Crystal record: BaSrCa2Au4In4 (C2/m)

This crystal was modelled from SrCaAu2Sn2 (P-3m1) by replacing Sn by In, then replacing 50% of the Sr by Ba in an ordered pattern.

r2SCAN: meta-GGA DFT (VASP), gave the structure
PBEsol: plane-wave DFT (VASP), relaxed for itself
MACE-MPA-0: machine-learned potential, relaxed for itself

Computing times, on virtual CPUs of a shared AMD EPYC server
Method | k-points | One run
r2SCAN (VASP) | 6×6×6 | not given
r2SCAN (GPAW) | 6×6×6 | 22 min on 8 CPUs
PBEsol (VASP) | 6×6×6 | not given
MS1 (VASP) | 6×6×6 | not given
MACE-MPA-0 | n/a | under 1 s on 1 CPU
One run is the wall time to compute the 12-atom cell from scratch, at fixed geometry with those k-points, plus any analysis of its bands, orbitals and charges, which differs between methods.

The density of states is a broadened average over interpolated bands, and can be 20% or more from the value at the Fermi level itself.

Monoclinic, C2/m (No. 12), with a = 17.763 Å, b = 4.846 Å, c = 8.426 Å, β = 118.1°
Ca 4i (0.2513, 0, 0.258)
Ba 2a (0, 0, 0)
Sr 2d (0, 1/2, 1/2)
In 4i (0.3475, 0, 0.016), 4i (0.1427, 0, 0.479)
Au 4i (0.1484, 0, 0.815), 4i (0.6489, 0, 0.316)

Formation energy (eV/atom): r2SCAN gives −0.726, PBEsol gives −0.640, MACE-MPA-0 gives −0.627
Volume per atom (Å³): r2SCAN gives 26.66, PBEsol gives 25.61, MACE-MPA-0 gives 27.35
Bulk modulus (GPa): MACE-MPA-0 gives 39
Density of states within 0.4 eV of E_F (states/eV per atom): r2SCAN gives 0.56, PBEsol gives 0.58

It has no band gap in r2SCAN.

At 0 K, MACE-MPA-0 finds no imaginary vibration in a supercell of 48 atoms. Its r2SCAN energy of mixing from SrCaAu2In2 and BaCaAu2In2 in the P-3m1 structure is +3 meV/atom.